Relaxed structures: TiCu4ZnAl2

One point defect at a time was put into TiCu4ZnAl2: Al vacancy (next to 8 Cu and 4 Ti); Cu vacancy; Al-on-Zn antisite. The perfect cell has 32 atoms. Its lattice was held, and the atoms relaxed.

TiCu4ZnAl2 (P4/mmm), relaxed in PBEsol:
{"group": "P4/mmm", "cell": {"a": 4.006, "c": 6.489}, "sites": [["Al", "1b", 0, 0, 0.5], ["Al", "1c", 0.5, 0.5, 0], ["Cu", "4i", 0, 0.5, 0.2595], ["Ti", "1a", 0, 0, 0], ["Zn", "1d", 0.5, 0.5, 0.5]]}

A neutral Al vacancy (next to 8 Cu and 4 Ti) in TiCu4ZnAl2 (P4/mmm), 32-atom cell, relaxed in r2SCAN:
{"group": "I4/mmm", "cell": {"a": 8.06, "c": 12.952}, "sites": [["Al", "2b", 0, 0, 0.5], ["Al", "4c", 0, 0.5, 0], ["Al", "8f", 0.25, 0.25, 0.25], ["Cu", "16n", 0, 0.2441, 0.37], ["Cu", "16n", 0, 0.2543, 0.129], ["Ti", "8h", 0.2475, 0.2475, 0], ["Zn", "4d", 0, 0.5, 0.25], ["Zn", "4e", 0, 0, 0.2401]]}

A neutral Al vacancy (next to 8 Cu and 4 Ti) in TiCu4ZnAl2 (P4/mmm), 32-atom cell, relaxed in PBEsol:
{"group": "I4/mmm", "cell": {"a": 8.012, "c": 12.978}, "sites": [["Al", "2a", 0, 0, 0], ["Al", "4c", 0, 0.5, 0], ["Al", "8f", 0.25, 0.25, 0.25], ["Cu", "16n", 0, 0.2447, 0.1298], ["Cu", "16n", 0, 0.2523, 0.372], ["Ti", "8h", 0.2479, 0.2479, 0.5], ["Zn", "4d", 0, 0.5, 0.25], ["Zn", "4e", 0, 0, 0.2586]]}

A neutral Cu vacancy in TiCu4ZnAl2 (P4/mmm), 32-atom cell, relaxed in r2SCAN:
{"group": "Imm2", "cell": {"a": 8.06, "b": 8.06, "c": 12.952}, "sites": [["Al", "4c", 0.245, 0.5, 0.4964], ["Al", "4c", 0.2481, 0.5, 0.0021], ["Al", "4d", 0, 0.2475, 0.7495], ["Al", "4d", 0, 0.2486, 0.251], ["Cu", "2a", 0, 0, 0.12], ["Cu", "2a", 0, 0, 0.3834], ["Cu", "2a", 0, 0, 0.6169], ["Cu", "2a", 0, 0, 0.8841], ["Cu", "2b", 0, 0.5, 0.1284], ["Cu", "2b", 0, 0.5, 0.6203], ["Cu", "2b", 0, 0.5, 0.8806], ["Cu", "8e", 0.2412, 0.2518, 0.6184], ["Cu", "8e", 0.2418, 0.2533, 0.88], ["Ti", "4c", 0.2474, 0.5, 0.253], ["Ti", "4c", 0.2492, 0, 0.2501], ["Zn", "4d", 0, 0.2521, 0.0065], ["Zn", "4d", 0, 0.2632, 0.488]]}

A neutral Cu vacancy in TiCu4ZnAl2 (P4/mmm), 32-atom cell, relaxed in PBEsol:
{"group": "Imm2", "cell": {"a": 8.012, "b": 8.012, "c": 12.978}, "sites": [["Al", "4c", 0.2438, 0, 0.4954], ["Al", "4c", 0.2484, 0, 0.0024], ["Al", "4d", 0, 0.2505, 0.2519], ["Al", "4d", 0, 0.2523, 0.7492], ["Cu", "2a", 0, 0, 0.1281], ["Cu", "2a", 0, 0, 0.6203], ["Cu", "2a", 0, 0, 0.8804], ["Cu", "2b", 0, 0.5, 0.1204], ["Cu", "2b", 0, 0.5, 0.383], ["Cu", "2b", 0, 0.5, 0.6178], ["Cu", "2b", 0, 0.5, 0.8834], ["Cu", "8e", 0.2412, 0.2459, 0.8797], ["Cu", "8e", 0.2416, 0.2478, 0.6186], ["Ti", "4c", 0.2474, 0, 0.253], ["Ti", "4c", 0.249, 0.5, 0.25], ["Zn", "4d", 0, 0.2373, 0.4883], ["Zn", "4d", 0, 0.2483, 0.0064]]}

A neutral Al-on-Zn antisite in TiCu4ZnAl2 (P4/mmm), 32-atom cell, relaxed in r2SCAN:
{"group": "I4/mmm", "cell": {"a": 8.06, "c": 12.952}, "sites": [["Al", "2b", 0, 0, 0.5], ["Al", "4d", 0, 0.5, 0.25], ["Al", "4e", 0, 0, 0.25], ["Al", "8h", 0.2489, 0.2489, 0], ["Cu", "16n", 0, 0.2487, 0.3804], ["Cu", "16n", 0, 0.2499, 0.1205], ["Ti", "8f", 0.25, 0.25, 0.25], ["Zn", "2a", 0, 0, 0], ["Zn", "4c", 0, 0.5, 0]]}

A neutral Al-on-Zn antisite in TiCu4ZnAl2 (P4/mmm), 32-atom cell, relaxed in PBEsol:
{"group": "I4/mmm", "cell": {"a": 8.012, "c": 12.978}, "sites": [["Al", "2b", 0, 0, 0.5], ["Al", "4d", 0, 0.5, 0.25], ["Al", "4e", 0, 0, 0.2499], ["Al", "8h", 0.2485, 0.2485, 0], ["Cu", "16n", 0, 0.249, 0.3801], ["Cu", "16n", 0, 0.2499, 0.1208], ["Ti", "8f", 0.25, 0.25, 0.25], ["Zn", "2a", 0, 0, 0], ["Zn", "4c", 0, 0.5, 0]]}
